Relaxed structures: Te

In pure Te, one Te atom in 27 was replaced by As, Sb or I. All runs used one cell of 27 atoms, in which the atoms and the lattice relaxed.

As substituting for Te in Te (P3121), 1 in 27, relaxed in PBE+D3(BJ) (VASP):
27
Lattice="0 7.5573 5.9044 -6.4797 3.7067 -5.8109 -6.4797 -3.7067 5.8109" pbc="T T T"
As -5.217 3.723 -3.864
Te -6.969 4.78 -2.053
Te -7.077 2.669 0.025
Te -2.793 2.656 0.028
Te -4.96 6.392 0.053
Te -11.428 2.487 0.153
Te -6.969 10.223 0.23
Te -7.402 0.016 1.947
Te -3.092 0.016 1.947
Te -9.584 3.752 1.995
Te -5.243 3.759 2.005
Te -0.949 3.766 1.984
Te -7.428 7.53 2.005
Te -3.105 7.544 1.993
Te -4.949 8.809 3.835
Te -9.29 1.121 3.861
Te -4.945 1.06 3.93
Te -11.44 4.904 3.935
Te -7.108 4.903 3.93
Te -2.795 4.898 3.939
Te -9.273 8.64 3.96
Te -7.108 2.686 5.87
Te -2.795 2.691 5.86
Te -9.29 6.468 5.938
Te -4.945 6.53 5.869
Te -5.243 3.83 7.794
Te -7.077 4.92 9.774

Sb substituting for Te in Te (P3121), 1 in 27, relaxed in PBE+D3(BJ) (VASP):
27
Lattice="0 7.5666 5.9291 -6.4967 3.7242 -5.8514 -6.4967 -3.7242 5.8514" pbc="T T T"
Sb -5.146 3.737 -3.892
Te -7.076 4.836 -1.986
Te -7.105 2.683 0.02
Te -2.793 2.665 0.024
Te -4.977 6.422 0.046
Te -11.451 2.557 0.131
Te -7.075 10.206 0.13
Te -7.372 0.013 1.959
Te -3.099 0.013 1.959
Te -9.593 3.771 2.008
Te -5.256 3.778 1.99
Te -0.965 3.773 2.004
Te -7.462 7.544 1.992
Te -3.097 7.547 1.988
Te -9.255 1.129 3.909
Te -4.962 1.093 3.91
Te -7.115 4.895 3.943
Te -2.854 4.877 3.945
Te -4.954 8.76 3.865
Te -11.474 4.895 3.95
Te -9.29 8.652 3.972
Te -7.115 2.698 5.904
Te -2.854 2.715 5.902
Te -9.255 6.464 5.938
Te -4.962 6.5 5.937
Te -5.256 3.814 7.858
Te -7.105 4.91 9.827

I substituting for Te in Te (P3121), 1 in 27, relaxed in PBE+D3(BJ) (VASP):
27
Lattice="0 7.394 6.1135 -6.37 3.6813 -6.097 -6.37 -3.6813 6.097" pbc="T T T"
I -5.321 3.685 -4.063
Te -7.162 4.851 -1.795
Te -7.018 2.62 0.006
Te -2.703 2.629 -0.011
Te -4.852 6.329 0.019
Te -9.081 6.319 0.062
Te -7.259 0.003 2.034
Te -2.98 0.003 2.034
Te -9.358 3.701 2.038
Te -0.825 3.677 2.007
Te -2.987 7.382 2.047
Te -5.132 3.707 2.065
Te -7.195 7.405 2.078
Te -4.837 1.099 4.046
Te -2.711 4.763 4.023
Te -9.06 1.079 4.11
Te -11.222 4.754 4.065
Te -6.978 4.78 4.102
Te -4.841 8.382 4.124
Te -9.073 8.453 4.096
Te -0.792 6.231 5.879
Te -4.841 -0.981 6.057
Te -6.978 2.621 6.08
Te -9.06 6.322 6.072
Te -4.837 6.302 6.135
Te -5.132 3.694 8.117
Te -7.018 4.781 10.176
